Relaxed structures: HgZnSeTe

Films of HgZnSeTe with (11-20) faces were cut to different thicknesses. Each has the bulk's composition, and bare surfaces. Indices refer to the conventional cell of the ordered crystal (P3m1). The in-plane lattice was held at the bulk's, and all atoms relaxed.

The (11-20) surface of HgZnSeTe (P3m1), 4.3 Å film, relaxed in PBEsol (GPAW):
8
Lattice="7.0555 0 0 0 7.4519 0 0 0 15.1548" pbc="T T F"
Se 4.677 1.166 6.305
Te 0.901 6.298 6.27
Zn 6.85 0.958 7.244
Hg 3.447 6.482 7.251
Hg 3.447 2.756 7.904
Zn 6.85 4.684 7.91
Se 4.677 4.892 8.85
Te 0.901 2.572 8.885

The (11-20) surface of HgZnSeTe (P3m1), 6.5 Å film, relaxed in PBEsol (GPAW):
12
Lattice="7.0555 0 0 0 7.4519 0 0 0 17.3096" pbc="T T F"
Se 4.621 1.383 6.342
Te 0.798 6.036 6.349
Hg 3.379 6.645 6.932
Zn 6.827 0.83 7.01
Hg 3.784 2.391 8.655
Te 0.915 2.494 8.655
Se 4.604 4.985 8.655
Zn 0.015 5.052 8.655
Zn 6.827 0.83 10.299
Hg 3.379 6.645 10.378
Se 4.621 1.383 10.967
Te 0.798 6.036 10.961

The (11-20) surface of HgZnSeTe (P3m1), 8.6 Å film, relaxed in PBEsol (GPAW):
16
Lattice="7.0555 0 0 0 7.4519 0 0 0 19.4643" pbc="T T F"
Se 4.603 1.321 6.308
Te 0.801 6.097 6.324
Zn 6.787 0.839 7.084
Hg 3.369 6.614 7.052
Hg 3.676 2.445 8.494
Zn 7.052 5.02 8.553
Te 0.863 2.502 8.711
Se 4.599 4.969 8.71
Se 4.599 1.243 10.754
Te 0.863 6.228 10.754
Zn 7.052 1.294 10.912
Hg 3.676 6.171 10.97
Hg 3.369 2.888 12.412
Zn 6.787 4.565 12.381
Te 0.801 2.371 13.141
Se 4.603 5.047 13.157
